Computed properties of C38H52N2Se2 (P-1)

C38H52N2Se2 was modelled from C38H52N2S2 (P-1) by replacing S by Se. The last HSE06+D3 run on this cell left a force of 0.09 eV/Å, so it isn't at rest in the electronic state that this run found.

Method
We optimised the atoms and lattice with plane-wave HSE06+D3 in VASP, keeping the symmetry. For comparison we relaxed it with the machine-learned potential MACE-MPA-0+D3(BJ).

Computing times, on virtual CPUs of a shared AMD EPYC server
Method | k-points | One run
HSE06+D3 (VASP) | 2×1×1 | not given
r2SCAN+D3(BJ) (our DFT code) | 4×2×2 | 1.7 min on 2 CPUs
r2SCAN+D4 (our DFT code) | 4×2×2 | 58 s on 2 CPUs
HISS (our DFT code) | 2×1×1 | 57 s on 2 CPUs
MACE-MPA-0+D3(BJ) | n/a | 2.7 s on 1 CPU
One run is the wall time to compute the 94-atom cell from scratch, at fixed geometry with those k-points, plus any analysis of its bands, orbitals and charges, which differs between methods. Semilocal runs correct the energies, forces and stresses of HSE06+D3 (VASP) for a coarse k-mesh, and a single run's time leaves them out.

The formation energy's elemental references include diamond-cubic C. HSE06+D3 (VASP): In tests on layered crystals, this functional mostly had a layer's own lattice within 1%, but put the layers 2 to 3% too far apart. The HSE06+D3 k-mesh is coarse, which can put its gap about 0.1 eV off.

Structure
The crystal is triclinic (P-1). Its primitive cell in POSCAR format:
C38H52N2Se2
1.0
5.8567 0.0262 0.0127
-1.9641 11.4214 -0.0604
-0.3637 -1.4179 12.2786
H C N Se
52 38 2 2
Direct
0.2298 0.7067 0.3284
0.7702 0.2933 0.6716
0.8826 0.5939 0.9599
0.1174 0.4061 0.0401
0.1064 0.6679 0.142
0.8936 0.3321 0.858
0.6139 0.5798 0.5677
0.3861 0.4202 0.4323
0.3144 0.7398 0.5261
0.6856 0.2602 0.4739
0.9623 0.5928 0.716
0.0377 0.4072 0.284
0.8701 0.7286 0.7214
0.1299 0.2714 0.2786
0.2815 0.8266 0.7053
0.7185 0.1734 0.2947
0.3703 0.6891 0.7041
0.6297 0.3109 0.2959
0.2088 0.6693 0.8875
0.7912 0.3307 0.1125
0.1226 0.8076 0.8886
0.8774 0.1924 0.1114
0.619 0.7595 0.878
0.381 0.2405 0.122
0.5407 0.8982 0.8724
0.4593 0.1018 0.1276
0.382 0.8918 0.0575
0.618 0.1082 0.9425
0.46 0.7526 0.0626
0.54 0.2474 0.9374
0.8744 0.8382 0.0442
0.1256 0.1618 0.9558
0.7993 0.9775 0.0393
0.2007 0.0225 0.9607
0.6561 0.9765 0.2263
0.3439 0.0235 0.7737
0.7201 0.8348 0.2318
0.2799 0.1652 0.7682
0.0767 0.0504 0.1994
0.9233 0.9496 0.8006
0.1374 0.9095 0.2105
0.8626 0.0905 0.7895
0.9297 0.0587 0.3895
0.0703 0.9413 0.6105
0.0012 0.9194 0.3996
0.9988 0.0806 0.6004
0.347 0.1379 0.3612
0.653 0.8621 0.6388
0.4188 0.9985 0.3767
0.5812 0.0015 0.6233
0.3131 0.0809 0.4872
0.6869 0.9191 0.5128
0.5814 0.526 0.0437
0.4186 0.474 0.9563
0.0951 0.6807 0.3833
0.9049 0.3193 0.6167
0.8051 0.5822 0.0373
0.1949 0.4178 0.9627
0.9283 0.623 0.1375
0.0717 0.377 0.8625
0.8071 0.6015 0.2282
0.1929 0.3985 0.7718
0.8737 0.6269 0.3432
0.1263 0.3731 0.6568
0.7542 0.611 0.5169
0.2458 0.389 0.4831
0.9698 0.6642 0.5653
0.0302 0.3358 0.4347
0.142 0.6989 0.4948
0.858 0.3011 0.5052
0.0019 0.6796 0.6873
0.9981 0.3204 0.3127
0.2386 0.7403 0.7343
0.7614 0.2597 0.2657
0.2529 0.7556 0.8581
0.7471 0.2444 0.1419
0.4911 0.8144 0.9056
0.5089 0.1856 0.0944
0.5084 0.8364 0.0292
0.4916 0.1636 0.9708
0.7498 0.8942 0.0734
0.2502 0.1058 0.9266
0.7747 0.9173 0.1969
0.2253 0.0827 0.8031
0.0205 0.9706 0.2382
0.9795 0.0294 0.7618
0.05 0.9999 0.3612
0.95 0.0001 0.6388
0.2954 0.0574 0.399
0.7046 0.9426 0.601
0.7063 0.5928 0.4106
0.2937 0.4072 0.5894
0.5053 0.5242 0.1901
0.4947 0.4758 0.8099

Properties
Band gap (eV): HSE06+D3 gives 2.37
Formation energy (eV/atom): MACE-MPA-0+D3(BJ) gives −0.190
Volume per atom (Å³): HSE06+D3 gives 8.74, MACE-MPA-0+D3(BJ) gives 9.90

In HSE06+D3 the gap is direct. rVV10 in our DFT code disagrees on the band gap, giving 1.55 eV.